Relaxed structures: Ba2CdAs2

In Ba2CdAs2, every Cd atom was replaced by Ca, Sn or Pb. Each began in the structure of Ba2CdAs2, and the atoms and the lattice relaxed within its symmetry.

Ba2PbAs2 (Cmc21), held on the lattice of Ba2CdAs2, relaxed in PBEsol:
{"group": "Cmc2_1", "cell": {"a": 4.556, "b": 17.175, "c": 8.033}, "sites": [["As", "4a", 0, 0.0671, 0.9298], ["As", "4a", 0, 0.3148, 0.9942], ["Ba", "4a", 0, 0.2984, 0.388], ["Ba", "4a", 0, 0.4571, 0.738], ["Pb", "4a", 0, 0.0984, 0.5841]]}
